Relaxed structures: YZnPb

Biaxial strain was applied to YZnPb in the (11-20) plane. Positive strain is tensile. The atoms and the rest of the lattice relaxed, so that the only stress is the imposed one.

YZnPb (P63/mmc), relaxed in r2SCAN+rVV10+SOC:
{"group": "P6_3/mmc", "cell": {"a": 4.503, "c": 16.114}, "sites": [["Pb", "4f", "1/3", "2/3", 0.6111], ["Y", "2a", 0, 0, 0], ["Y", "2b", 0, 0, 0.25], ["Zn", "4f", "1/3", "2/3", 0.1654]]}

YZnPb (P63/mmc), -0.75% biaxial strain in the (11-20) plane, relaxed in r2SCAN:
{"group": "Cmcm", "cell": {"a": 4.55, "b": 7.783, "c": 16.166}, "sites": [["Pb", "8f", 0, 0.3343, 0.111], ["Y", "4a", 0, 0, 0], ["Y", "4c", 0, 0.0025, 0.25], ["Zn", "8f", 0, 0.3317, 0.666]]}

YZnPb (P63/mmc), -0.75% biaxial strain in the (11-20) plane, relaxed in PBEsol:
{"group": "Cmcm", "cell": {"a": 4.542, "b": 7.768, "c": 15.687}, "sites": [["Pb", "8f", 0, 0.3345, 0.1105], ["Y", "4a", 0, 0, 0], ["Y", "4c", 0, 0.0027, 0.25], ["Zn", "8f", 0, 0.3314, 0.6646]]}

YZnPb (P63/mmc), -0.75% biaxial strain in the (11-20) plane, relaxed in r2SCAN+rVV10+SOC:
{"group": "Cmcm", "cell": {"a": 4.525, "b": 7.74, "c": 15.993}, "sites": [["Pb", "8f", 0, 0.3343, 0.111], ["Y", "4a", 0, 0, 0], ["Y", "4c", 0, 0.0026, 0.25], ["Zn", "8f", 0, 0.3316, 0.6651]]}

YZnPb (P63/mmc), -1.5% biaxial strain in the (11-20) plane, relaxed in r2SCAN:
{"group": "Cmcm", "cell": {"a": 4.573, "b": 7.725, "c": 16.043}, "sites": [["Pb", "8f", 0, 0.3353, 0.1108], ["Y", "4a", 0, 0, 0], ["Y", "4c", 0, 0.0051, 0.25], ["Zn", "8f", 0, 0.33, 0.6657]]}

YZnPb (P63/mmc), -1.5% biaxial strain in the (11-20) plane, relaxed in PBEsol:
{"group": "Cmcm", "cell": {"a": 4.566, "b": 7.709, "c": 15.569}, "sites": [["Pb", "8f", 0, 0.3357, 0.1104], ["Y", "4a", 0, 0, 0], ["Y", "4c", 0, 0.0053, 0.25], ["Zn", "8f", 0, 0.3294, 0.6642]]}

YZnPb (P63/mmc), -1.5% biaxial strain in the (11-20) plane, relaxed in r2SCAN+rVV10+SOC:
{"group": "Cmcm", "cell": {"a": 4.548, "b": 7.682, "c": 15.872}, "sites": [["Pb", "8f", 0, 0.3354, 0.1108], ["Y", "4a", 0, 0, 0], ["Y", "4c", 0, 0.0052, 0.25], ["Zn", "8f", 0, 0.3298, 0.6648]]}

YZnPb (P63/mmc), -2.25% biaxial strain in the (11-20) plane, relaxed in r2SCAN:
{"group": "Cmcm", "cell": {"a": 4.597, "b": 7.666, "c": 15.921}, "sites": [["Pb", "8f", 0, 0.3364, 0.1107], ["Y", "4a", 0, 0, 0], ["Y", "4c", 0, 0.0077, 0.25], ["Zn", "8f", 0, 0.3282, 0.6654]]}

YZnPb (P63/mmc), -2.25% biaxial strain in the (11-20) plane, relaxed in PBEsol:
{"group": "Cmcm", "cell": {"a": 4.592, "b": 7.65, "c": 15.45}, "sites": [["Pb", "8f", 0, 0.3369, 0.1102], ["Y", "4a", 0, 0, 0], ["Y", "4c", 0, 0.008, 0.25], ["Zn", "8f", 0, 0.3274, 0.6638]]}

YZnPb (P63/mmc), -2.25% biaxial strain in the (11-20) plane, relaxed in r2SCAN+rVV10+SOC:
{"group": "Cmcm", "cell": {"a": 4.572, "b": 7.623, "c": 15.751}, "sites": [["Pb", "8f", 0, 0.3365, 0.1107], ["Y", "4a", 0, 0, 0], ["Y", "4c", 0, 0.0079, 0.25], ["Zn", "8f", 0, 0.328, 0.6645]]}

YZnPb (P63/mmc), -2.25% biaxial strain in the (11-20) plane, other dimensions held, relaxed in r2SCAN:
{"group": "Cmcm", "cell": {"a": 4.528, "b": 7.666, "c": 15.921}, "sites": [["Pb", "8f", 0, 0.3352, 0.1108], ["Y", "4a", 0, 0, 0], ["Y", "4c", 0, 0.0048, 0.25], ["Zn", "8f", 0, 0.3301, 0.6652]]}

YZnPb (P63/mmc), -2.25% biaxial strain in the (11-20) plane, other dimensions held, relaxed in PBEsol:
{"group": "Cmcm", "cell": {"a": 4.518, "b": 7.65, "c": 15.45}, "sites": [["Pb", "8f", 0, 0.3355, 0.1103], ["Y", "4a", 0, 0, 0], ["Y", "4c", 0, 0.0049, 0.25], ["Zn", "8f", 0, 0.3297, 0.6637]]}

YZnPb (P63/mmc), -2.25% biaxial strain in the (11-20) plane, other dimensions held, relaxed in r2SCAN+rVV10+SOC:
{"group": "Cmcm", "cell": {"a": 4.503, "b": 7.623, "c": 15.751}, "sites": [["Pb", "8f", 0, 0.3353, 0.1108], ["Y", "4a", 0, 0, 0], ["Y", "4c", 0, 0.0049, 0.25], ["Zn", "8f", 0, 0.3299, 0.6643]]}
